Relaxed structures: CaMn2Si4O12

One point defect at a time was put into CaMn2Si4O12: O vacancy (site 2 of 6); O vacancy (site 3 of 6). The perfect cell has 38 atoms. Its lattice was held, and the atoms relaxed.

CaMn2Si4O12 (C2), spin-polarized, relaxed in r2SCAN:
{"group": "C2", "cell": {"a": 9.492, "b": 8.637, "c": 5.353, "beta": 104.6}, "sites": [["Ca", "2b", 0, 0.6988, 0.5], ["Mn", "2a", 0, 0.9109, 0], ["Mn", "2b", 0, 0.1004, 0.5], ["O", "4c", 0.1183, 0.921, 0.417], ["O", "4c", 0.1187, 0.0702, 0.9072], ["O", "4c", 0.1329, 0.7558, 0.9356], ["O", "4c", 0.1414, 0.5182, 0.2439], ["O", "4c", 0.1456, 0.495, 0.7309], ["O", "4c", 0.1461, 0.2374, 0.4601], ["Si", "4c", 0.2044, 0.4104, 0.5016], ["Si", "4c", 0.2063, 0.587, 0.009]]}

CaMn2Si4O12 (C2), spin-polarized, relaxed in PBEsol:
{"group": "C2", "cell": {"a": 9.488, "b": 8.623, "c": 5.359, "beta": 104.68}, "sites": [["Ca", "2b", 0, 0.6995, 0.5], ["Mn", "2a", 0, 0.9106, 0], ["Mn", "2b", 0, 0.0994, 0.5], ["O", "4c", 0.1174, 0.0699, 0.9061], ["O", "4c", 0.1174, 0.9206, 0.4169], ["O", "4c", 0.1327, 0.7572, 0.9351], ["O", "4c", 0.1399, 0.5186, 0.2439], ["O", "4c", 0.1445, 0.4957, 0.7306], ["O", "4c", 0.1455, 0.2358, 0.4614], ["Si", "4c", 0.2043, 0.4101, 0.502], ["Si", "4c", 0.2066, 0.5875, 0.01]]}

A neutral O vacancy (site 2 of 6) in CaMn2Si4O12 (C2), 38-atom cell, spin-polarized, relaxed in r2SCAN:
37
Lattice="-3.244 -4.3187 -5.277 -3.244 4.3187 -5.277 6.244 -4.3187 -5.0003" pbc="T T T"
O 0.295 -5.016 -13.37
Mn -0.977 -3.457 -12.958
O -2.46 -2.271 -12.812
O 2.063 -4.154 -11.567
O -0.442 -3.805 -10.865
Si 1.08 -3.59 -10.367
Mn 2.99 -0.768 -10.262
O 1.642 -2.125 -9.967
O -3.472 -0.025 -9.082
O 1.238 -4.374 -8.917
O -1.251 -4.961 -8.233
O -1.059 -2.171 -8.148
Si -0.494 -0.675 -7.983
O 3.709 -6.591 -7.858
Mn -2.469 -3.406 -7.877
Si -4.387 -0.761 -7.917
Si 0.309 -5.09 -7.767
Ca -2.565 1.788 -7.819
Ca 2.276 -2.611 -7.654
O -3.906 -2.255 -7.683
Si 4.183 -5.083 -7.636
O 1.034 -0.671 -7.337
O -1.399 0.044 -6.758
O 3.275 -4.399 -6.44
O 0.512 -4.13 -6.435
O -1.992 -3.702 -5.722
O -1.897 2.209 -5.576
Si -0.465 -3.543 -5.247
O 2.713 -2.284 -5.235
Si -1.293 0.74 -5.235
Mn 1.469 -0.808 -5.122
Si 3.367 -3.744 -4.876
O 0.056 -2.067 -4.837
O 0.239 0.609 -4.732
O 4.965 -3.742 -4.523
O -2.246 0.137 -4.013
O -0.505 -0.643 -2.163

A neutral O vacancy (site 2 of 6) in CaMn2Si4O12 (C2), 38-atom cell, spin-polarized, relaxed in PBEsol:
37
Lattice="-3.2383 -4.3114 -5.2778 -3.2383 4.3114 -5.2778 6.2462 -4.3114 -5.0091" pbc="T T T"
O 0.3 -5.008 -13.377
Mn -0.965 -3.461 -12.968
O -2.443 -2.288 -12.833
O 2.087 -4.138 -11.575
O -0.443 -3.806 -10.878
Si 1.085 -3.577 -10.379
Mn 2.996 -0.769 -10.271
O 1.646 -2.104 -9.971
O -3.446 -0.022 -9.081
O 1.257 -4.359 -8.92
O -1.25 -4.957 -8.238
O -1.065 -2.179 -8.15
Si -0.489 -0.675 -7.993
O 3.709 -6.592 -7.857
Mn -2.461 -3.406 -7.881
Si -4.375 -0.759 -7.919
Si 0.318 -5.087 -7.776
Ca -2.56 1.795 -7.821
Ca 2.281 -2.599 -7.659
O -3.893 -2.262 -7.688
Si 4.187 -5.074 -7.643
O 1.046 -0.676 -7.341
O -1.4 0.052 -6.77
O 3.271 -4.382 -6.449
O 0.531 -4.125 -6.439
O -1.996 -3.701 -5.728
O -1.897 2.216 -5.581
Si -0.46 -3.537 -5.254
O 2.709 -2.273 -5.237
Si -1.287 0.741 -5.236
Mn 1.471 -0.812 -5.125
Si 3.37 -3.739 -4.873
O 0.057 -2.052 -4.839
O 0.253 0.607 -4.733
O 4.979 -3.735 -4.527
O -2.255 0.14 -4.016
O -0.495 -0.638 -2.162

A neutral O vacancy (site 3 of 6) in CaMn2Si4O12 (C2), 38-atom cell, spin-polarized, relaxed in r2SCAN:
37
Lattice="-3.244 -4.3187 -5.277 -3.244 4.3187 -5.277 6.244 -4.3187 -5.0003" pbc="T T T"
O 0.271 -5.092 -13.399
Mn -0.962 -3.457 -12.965
O -2.394 -2.279 -12.778
O 2.035 -4.268 -11.574
O -0.46 -3.723 -10.869
Si 1.078 -3.619 -10.388
O 1.671 -2.16 -10.019
O -3.536 -0.067 -9.1
O -0.777 0.221 -9.097
O 1.223 -4.406 -8.943
O -1.231 -5.093 -8.282
O -0.952 -2.212 -7.993
O 3.712 -6.59 -7.896
Mn -2.503 -3.356 -7.855
Si -4.409 -0.854 -7.945
Si 0.303 -5.137 -7.784
Si -0.526 -0.711 -7.764
Ca -2.553 1.733 -7.838
Ca 2.125 -2.61 -7.698
Si 4.163 -5.084 -7.629
O 1.035 -0.616 -7.298
O -1.443 -0.011 -6.594
O 3.238 -4.369 -6.474
O 0.494 -4.173 -6.455
O -2.005 -3.679 -5.737
O -1.867 2.242 -5.573
O 2.863 -2.101 -5.47
Si -0.461 -3.563 -5.269
Mn -3.249 3.551 -5.289
Si -1.296 0.785 -5.156
Mn 1.51 -0.764 -5.104
Si 3.424 -3.558 -5.038
O 0.137 -2.114 -4.854
O 4.964 -3.714 -4.572
O 0.23 0.647 -4.637
O -2.267 0.219 -3.948
O -0.542 -0.649 -2.143

A neutral O vacancy (site 3 of 6) in CaMn2Si4O12 (C2), 38-atom cell, spin-polarized, relaxed in PBEsol:
37
Lattice="-3.2383 -4.3114 -5.2778 -3.2383 4.3114 -5.2778 6.2462 -4.3114 -5.0091" pbc="T T T"
O 0.283 -5.063 -13.417
Mn -0.911 -3.477 -12.992
O -2.319 -2.282 -12.786
O 2.065 -4.291 -11.608
O -0.459 -3.728 -10.899
Si 1.099 -3.633 -10.437
Mn 3.011 -0.772 -10.268
O 1.696 -2.159 -10.059
O -3.543 -0.061 -9.126
O -0.786 0.214 -9.097
O 1.231 -4.388 -8.962
O -1.234 -5.123 -8.285
O -1.119 -2.193 -7.994
Si -4.356 -0.967 -7.963
O 3.795 -6.589 -7.879
Si 0.317 -5.142 -7.803
Mn -2.552 -3.335 -7.802
Si -0.55 -0.714 -7.752
Ca -2.618 1.727 -7.833
Ca 2.18 -2.61 -7.719
Si 4.178 -5.057 -7.635
O 1.022 -0.689 -7.314
O -1.425 0.032 -6.576
O 3.24 -4.367 -6.471
O 0.503 -4.136 -6.49
O -2.016 -3.657 -5.804
O -1.851 2.275 -5.563
O 2.869 -2.094 -5.473
Si -0.461 -3.55 -5.286
Mn 1.517 -0.767 -5.097
Si -1.272 0.816 -5.126
Si 3.429 -3.553 -5.027
O 0.127 -2.09 -4.856
O 4.977 -3.724 -4.553
O 0.257 0.658 -4.576
O -2.285 0.231 -3.951
O -0.511 -0.55 -2.147
